Computed properties of Hf11TiN16 (Pm)

Hf11TiN16 was built from Zr3N4 (Pnma) by replacing Zr by Hf, then replacing 8.33% of the Hf by Ti in an ordered pattern.

How was it computed?
Structure relaxed by HSE06 in our DFT code. Also run on that structure: G0W0@r2SCAN (VASP).

Computing times, on virtual CPUs of a shared AMD EPYC server
Method | k-points | One run
HSE06 (our DFT code) | 2×7×2 | 2.4 min on 4 CPUs
r2SCAN (our DFT code) | 2×7×2 | 2.1 min on 2 CPUs
HISS+SOC (our DFT code) | 1×4×1 | 3.7 min on 6 CPUs
G0W0@r2SCAN (VASP) | 1×4×1 | not given
evGW@r2SCAN (VASP) | 1×4×1 | not given
One run is the wall time to compute the 28-atom cell from scratch, at fixed geometry with those k-points, plus any analysis of its bands, orbitals and charges, which differs between methods.

The G0W0@r2SCAN gap is rough, as its basis and k-mesh aren't fully converged.

Where are the atoms?
The crystal is monoclinic (Pm). Its primitive cell in fractional coordinates:
a, b, c = 9.699, 3.219, 10.664 Å; α, β, γ = 90°, 90.68°, 90°
N 0.5069 0.25 0.2768
N 0.5053 0.75 0.7192
N 0.9852 0.75 0.775
N 0.0092 0.25 0.2226
N 0.7542 0.25 0.708
N 0.2384 0.75 0.2874
N 0.7369 0.75 0.2148
N 0.2656 0.25 0.7852
N 0.8544 0.25 0.9789
N 0.141 0.75 0.0163
N 0.6445 0.75 0.485
N 0.3635 0.25 0.5207
N 0.8986 0.25 0.4693
N 0.1051 0.75 0.5314
N 0.601 0.75 0.9708
N 0.3959 0.25 0.0304
Ti 0.5725 0.25 0.6306
Hf 0.4336 0.75 0.3795
Hf 0.9286 0.75 0.1232
Hf 0.0677 0.25 0.874
Hf 0.6069 0.25 0.0953
Hf 0.3927 0.75 0.9077
Hf 0.8899 0.75 0.5911
Hf 0.107 0.25 0.4072
Hf 0.724 0.25 0.358
Hf 0.279 0.75 0.6437
Hf 0.7646 0.75 0.8497
Hf 0.2279 0.25 0.1484

What does the calculation predict?
Band gap (eV): HSE06 gives 1.90, G0W0@r2SCAN gives 1.73
Formation energy (eV/atom): HSE06 gives −1.704
Volume per atom (Å³): HSE06 gives 11.89

In HSE06 the gap is direct. evGW@r2SCAN tends to overestimate gaps. The self-consistent evGW@r2SCAN in the program VASP gives a band gap of 1.79 eV. PBEsol in our DFT code disagrees on the band gap, giving 0.88 eV. Local-orbital PBEsol in the program CP2K disagrees on the band gap, giving 0.98 eV.

What is known of its stability?
At 0 K, PBEsol in our DFT code finds it unstable, with imaginary vibration at the zone centre (down to 76i cm⁻¹).